Crystal record: MoCr3 (Cmcm)

The starting structure is a calculated one from the Alexandria database (agm003261457).

Method
VASP relaxed the cell in PBEsol, with PBE PAW potentials (Cr_pv, Mo_sv), a 500 eV cutoff, Gaussian smearing of 0.1 eV. That geometry also served for r2SCAN (VASP) and HLE17 (VASP). A copy was also relaxed with the machine-learned potential MACE-MPA-0.

Computing times, on virtual CPUs of a shared Intel Xeon server
Method | k-points | One run
PBEsol (VASP) | 9×9×10 | 3.6 min on 2 CPUs
r2SCAN (VASP) | 9×9×10 | 6.4 min on 2 CPUs
HLE17 (VASP) | 9×9×10 | 9.5 min on 2 CPUs
MACE-MPA-0 | n/a | under 1 s on 1 CPU
One run is the wall time to compute the 8-atom cell from scratch, at fixed geometry with those k-points, plus any analysis of its bands, orbitals and charges, which differs between methods.

The properties listed below are for a state with no moment on Cr. HLE17 is the meta-GGA TPSS with its exchange raised by a quarter and its correlation halved, for band gaps. The density of states is a broadened average over interpolated bands, and can be 20% or more from the value at the Fermi level itself.

Structure
Orthorhombic, Cmcm (No. 63), with a = 5.810 Å, b = 8.238 Å, c = 4.099 Å
Cr 4c (0, 0.379, 1/4), 8g (0.255, 0.124, 1/4)
Mo 4c (0, 0.129, 3/4)

Properties
Property | Method and value
Formation energy (eV/atom) | PBEsol gives 0.073, MACE-MPA-0 gives 0.075
Volume per atom (Å³) | PBEsol gives 12.26, MACE-MPA-0 gives 12.94
Bulk modulus (GPa) | MACE-MPA-0 gives 262
Density of states at E_F (states/eV per atom) | PBEsol gives 0.77, r2SCAN gives 0.67, HLE17 gives 0.90

It has no band gap in PBEsol, and the states at the Fermi level are mainly Cr d.

Stability
At 0 K, MACE-MPA-0 finds no imaginary vibration in a supercell of 64 atoms. In PBEsol it is unstable against its elements.